Relaxed structures: InAl4PAs4

In InAl4PAs4, every In atom was replaced by Ga or Sb. Each began in the structure of InAl4PAs4, and the atoms and the lattice relaxed within its symmetry.

InAl4PAs4 (Imm2), relaxed in r2SCAN (VASP):
{"group": "Imm2", "cell": {"a": 4.04, "b": 4.04, "c": 28.633}, "sites": [["Al", "2b", 0, 0.5, 0.2071], ["Al", "2b", 0, 0.5, 0.3971], ["Al", "2b", 0, 0.5, 0.7987], ["Al", "2b", 0, 0.5, 0.9957], ["As", "2a", 0, 0, 0.0441], ["As", "2a", 0, 0, 0.4464], ["As", "2a", 0, 0, 0.6587], ["As", "2a", 0, 0, 0.8479], ["In", "2b", 0, 0.5, 0.6015], ["P", "2a", 0, 0, 0.2529]]}

InAl4PAs4 (Imm2), relaxed in PBEsol (VASP):
{"group": "Imm2", "cell": {"a": 4.042, "b": 4.042, "c": 28.593}, "sites": [["Al", "2b", 0, 0.5, 0.207], ["Al", "2b", 0, 0.5, 0.397], ["Al", "2b", 0, 0.5, 0.7985], ["Al", "2b", 0, 0.5, 0.9959], ["As", "2a", 0, 0, 0.0445], ["As", "2a", 0, 0, 0.4464], ["As", "2a", 0, 0, 0.6585], ["As", "2a", 0, 0, 0.8477], ["In", "2b", 0, 0.5, 0.6016], ["P", "2a", 0, 0, 0.2528]]}

InAl4PAs4 (Imm2), relaxed in r2SCAN-L (VASP):
{"group": "Imm2", "cell": {"a": 4.037, "b": 4.037, "c": 28.66}, "sites": [["Al", "2a", 0, 0, 0.0047], ["Al", "2a", 0, 0, 0.2013], ["Al", "2a", 0, 0, 0.6031], ["Al", "2a", 0, 0, 0.7925], ["As", "2b", 0, 0.5, 0.0539], ["As", "2b", 0, 0.5, 0.4563], ["As", "2b", 0, 0.5, 0.6522], ["As", "2b", 0, 0.5, 0.8408], ["In", "2a", 0, 0, 0.3985], ["P", "2b", 0, 0.5, 0.2468]]}

GaAl4PAs4 (Imm2), relaxed in r2SCAN (VASP):
{"group": "Imm2", "cell": {"a": 3.984, "b": 3.985, "c": 28.143}, "sites": [["Al", "2a", 0, 0, 0.0001], ["Al", "2a", 0, 0, 0.2026], ["Al", "2a", 0, 0, 0.3986], ["Al", "2a", 0, 0, 0.7972], ["As", "2b", 0, 0.5, 0.0507], ["As", "2b", 0, 0.5, 0.4494], ["As", "2b", 0, 0.5, 0.6522], ["As", "2b", 0, 0.5, 0.8479], ["Ga", "2a", 0, 0, 0.6015], ["P", "2b", 0, 0.5, 0.2499]]}

GaAl4PAs4 (Imm2), relaxed in PBEsol (VASP):
{"group": "Imm2", "cell": {"a": 3.986, "b": 3.987, "c": 28.145}, "sites": [["Al", "2a", 0, 0, 0.0002], ["Al", "2a", 0, 0, 0.2027], ["Al", "2a", 0, 0, 0.3985], ["Al", "2a", 0, 0, 0.797], ["As", "2b", 0, 0.5, 0.0509], ["As", "2b", 0, 0.5, 0.4494], ["As", "2b", 0, 0.5, 0.6521], ["As", "2b", 0, 0.5, 0.8478], ["Ga", "2a", 0, 0, 0.6016], ["P", "2b", 0, 0.5, 0.2498]]}

GaAl4PAs4 (Imm2), relaxed in r2SCAN-L (VASP):
{"group": "Imm2", "cell": {"a": 3.983, "b": 3.983, "c": 28.125}, "sites": [["Al", "2b", 0, 0.5, 0.203], ["Al", "2b", 0, 0.5, 0.3985], ["Al", "2b", 0, 0.5, 0.7971], ["Al", "2b", 0, 0.5, 0], ["As", "2a", 0, 0, 0.0504], ["As", "2a", 0, 0, 0.4492], ["As", "2a", 0, 0, 0.6526], ["As", "2a", 0, 0, 0.8478], ["Ga", "2b", 0, 0.5, 0.6015], ["P", "2a", 0, 0, 0.25]]}

SbAl4PAs4 (Imm2), unstable to distortion according to a learned potential, relaxed in PBEsol (VASP):
{"group": "Imm2", "cell": {"a": 4.017, "b": 4.025, "c": 29.884}, "sites": [["Al", "2a", 0, 0, 0.0099], ["Al", "2a", 0, 0, 0.1997], ["Al", "2a", 0, 0, 0.6048], ["Al", "2a", 0, 0, 0.787], ["As", "2b", 0, 0.5, 0.0571], ["As", "2b", 0, 0.5, 0.4628], ["As", "2b", 0, 0.5, 0.6521], ["As", "2b", 0, 0.5, 0.8341], ["P", "2b", 0, 0.5, 0.2435], ["Sb", "2a", 0, 0, 0.3989]]}

SbAl4PAs4 (Imm2), unstable to distortion according to a learned potential, relaxed in r2SCAN-L (VASP):
{"group": "Imm2", "cell": {"a": 4.021, "b": 4.022, "c": 29.969}, "sites": [["Al", "2b", 0, 0.5, 0.0107], ["Al", "2b", 0, 0.5, 0.1991], ["Al", "2b", 0, 0.5, 0.605], ["Al", "2b", 0, 0.5, 0.7864], ["As", "2a", 0, 0, 0.0578], ["As", "2a", 0, 0, 0.4641], ["As", "2a", 0, 0, 0.6521], ["As", "2a", 0, 0, 0.8331], ["P", "2a", 0, 0, 0.2429], ["Sb", "2b", 0, 0.5, 0.3988]]}

GaAl4PAs4 (Imm2), held on the lattice of InAl4PAs4, relaxed in r2SCAN (VASP):
{"group": "Imm2", "cell": {"a": 4.042, "b": 4.042, "c": 28.607}, "sites": [["Al", "2b", 0, 0.5, 0.0001], ["Al", "2b", 0, 0.5, 0.2026], ["Al", "2b", 0, 0.5, 0.3986], ["Al", "2b", 0, 0.5, 0.7973], ["As", "2a", 0, 0, 0.0506], ["As", "2a", 0, 0, 0.4493], ["As", "2a", 0, 0, 0.6522], ["As", "2a", 0, 0, 0.8479], ["Ga", "2b", 0, 0.5, 0.6014], ["P", "2a", 0, 0, 0.25]]}

GaAl4PAs4 (Imm2), held on the lattice of InAl4PAs4, relaxed in PBEsol (VASP):
{"group": "Imm2", "cell": {"a": 4.045, "b": 4.045, "c": 28.553}, "sites": [["Al", "2b", 0, 0.5, 0.0002], ["Al", "2b", 0, 0.5, 0.2027], ["Al", "2b", 0, 0.5, 0.3985], ["Al", "2b", 0, 0.5, 0.797], ["As", "2a", 0, 0, 0.0509], ["As", "2a", 0, 0, 0.4494], ["As", "2a", 0, 0, 0.6521], ["As", "2a", 0, 0, 0.8478], ["Ga", "2b", 0, 0.5, 0.6016], ["P", "2a", 0, 0, 0.2499]]}

GaAl4PAs4 (Imm2), held on the lattice of InAl4PAs4, relaxed in r2SCAN-L (VASP):
{"group": "Imm2", "cell": {"a": 4.039, "b": 4.039, "c": 28.634}, "sites": [["Al", "2b", 0, 0.5, 0.0001], ["Al", "2b", 0, 0.5, 0.2028], ["Al", "2b", 0, 0.5, 0.6015], ["Al", "2b", 0, 0.5, 0.797], ["As", "2a", 0, 0, 0.0508], ["As", "2a", 0, 0, 0.4496], ["As", "2a", 0, 0, 0.6522], ["As", "2a", 0, 0, 0.8474], ["Ga", "2b", 0, 0.5, 0.3985], ["P", "2a", 0, 0, 0.2499]]}
